Tetragonal Sc4IrZn3 from first principles

The starting structure is a calculated one from the Alexandria database (agm005948707).

How was it computed?
Our DFT code relaxed the cell in r2SCAN, with our DFT code's soft PAW datasets, plane waves to 500 eV, Gaussian smearing of 0.1 eV. A copy was also relaxed with the hybrid HSE06 (our DFT code) and PBEsol (our DFT code).

Computing times, on virtual CPUs of a shared AMD EPYC server
Method | k-points | One run
r2SCAN (our DFT code) | 8×8×6 | 48 s on 1 CPU
r2SCAN (GPAW) | 8×8×6 | not given
PBEsol (our DFT code) | 8×8×6 | 35 s on 1 CPU
r2SCAN+SOC (our DFT code) | 8×8×6 | 58 s on 2 CPUs
HSE06 (our DFT code) | 7×7×5 | 40 s on 6 CPUs
One run is the wall time to compute the 8-atom cell from scratch, at fixed geometry with those k-points, plus any analysis of its bands, orbitals and charges, which differs between methods.

The resistivity is only the part that phonons cause in a perfect, ordered crystal, by the Boltzmann equation with harmonic phonons and no thermal expansion. In tests, half of 74 compounds measured 1.1 to 2 times r2SCAN's value, or 1.2 to 2.1 times PBEsol's, in part from their defects. A quarter measured more, carbides often several times as much, and a few about a third less than was computed. Spin-orbit coupling is left out, and can matter with Ir: in tests with Ta, W, Re, Ir and Pt, leaving it out put the resistivity 4 to 36% low. The mean over directions is the inverse of the mean conductivity, and is near a polycrystal's value. HSE06 tends to make a metal's bands too wide and its moments too large, so a GGA is often nearer to measurement.

What does the calculation predict?
Method | Formation energy (eV/atom) | Volume per atom (Å³) | Resistivity from phonons at 300 K (mean over directions), in μΩ cm | Bulk modulus (GPa)
r2SCAN | −0.624 | 17.87 | n/a | n/a
HSE06 | −0.632 | 18.12 | n/a | 97
PBEsol | −0.562 | 17.42 | 37.0 | 102

It has no band gap in r2SCAN. It has none in HSE06 either.

What is known of its stability?
At 0 K, PBEsol finds no imaginary vibration in a supercell of 144 atoms.

Where are the atoms?
The crystal is tetragonal (P4/mmm). Its primitive cell in fractional coordinates:
a, b, c = 4.648, 4.648, 6.616 Å; α, β, γ = 90°, 90°, 90°
Sc 0 0.5 0.2427
Sc 0 0.5 0.7573
Sc 0.5 0 0.2427
Sc 0.5 0 0.7573
Zn 0 0 0.5
Zn 0.5 0.5 0
Zn 0.5 0.5 0.5
Ir 0 0 0